Relaxed structures: AgCuAl3

Films of AgCuAl3 were cut with (100) or (110) faces. Each has the bulk's composition, and bare surfaces. The in-plane lattice was held at the bulk's, and all atoms relaxed.

AgCuAl3 (I4mm), relaxed in r2SCAN:
{"group": "I4mm", "cell": {"a": 2.794, "c": 19.344}, "sites": [["Ag", "2a", 0, 0, 0.395], ["Al", "2a", 0, 0, 0.0045], ["Al", "2a", 0, 0, 0.6124], ["Al", "2a", 0, 0, 0.7872], ["Cu", "2a", 0, 0, 0.2009]]}

The (110) surface of AgCuAl3 (I4mm), 11.9 Å film, relaxed in r2SCAN:
30
Lattice="9.8717 0.0088 0 -0.7943 3.8708 0 0 0 22.8873" pbc="T T F"
Ag 2.618 0.537 6.242
Al 3.95 2.828 6.344
Al 9.104 1.868 6.442
Al 6.859 3.424 6.509
Cu 5.75 1.18 6.732
Ag 1.422 2.309 8.127
Al 8.923 3.848 8.448
Al 3.991 0.819 8.497
Al 7.318 1.502 8.609
Cu 5.225 3.089 8.612
Ag 1.915 0.393 10.329
Al 3.486 2.732 10.445
Cu 5.595 1.148 10.517
Al 9.391 1.927 10.459
Al 6.945 3.442 10.501
Al 3.883 0.797 12.442
Al 7.342 1.507 12.387
Cu 5.197 3.083 12.37
Al 8.994 3.862 12.429
Ag 1.518 2.328 12.559
Cu 5.622 1.154 14.275
Al 6.921 3.437 14.279
Al 9.32 1.913 14.439
Al 3.594 2.754 14.39
Ag 1.819 0.373 14.761
Cu 5.353 3.115 16.156
Al 7.256 1.489 16.378
Al 8.707 3.804 16.446
Al 4.348 0.892 16.543
Ag 2.221 2.473 16.645

The (110) surface of AgCuAl3 (I4mm), 11.9 Å film, relaxed in PBEsol:
30
Lattice="9.8026 -0.0075 0 -0.7951 3.8748 0 0 0 22.8873" pbc="T T F"
Al 9.391 1.927 6.331
Ag 2.089 0.429 6.408
Al 3.676 2.773 6.395
Al 6.813 3.417 6.439
Cu 5.62 1.153 6.712
Ag 1.567 2.34 8.43
Al 8.983 3.862 8.361
Al 3.927 0.806 8.479
Al 7.328 1.504 8.488
Cu 5.206 3.087 8.559
Ag 1.916 0.393 10.44
Al 9.347 1.918 10.416
Cu 5.588 1.147 10.467
Al 3.527 2.743 10.454
Al 6.885 3.432 10.458
Al 3.924 0.805 12.434
Al 7.283 1.494 12.429
Ag 1.518 2.33 12.448
Cu 5.191 3.084 12.42
Al 8.95 3.855 12.472
Cu 5.604 1.15 14.328
Al 3.529 2.743 14.408
Al 6.931 3.441 14.399
Ag 1.964 0.403 14.457
Al 9.381 1.925 14.526
Cu 5.223 3.091 16.175
Al 7.211 1.48 16.448
Al 4.073 0.836 16.493
Ag 1.691 2.366 16.479
Al 8.993 3.864 16.556
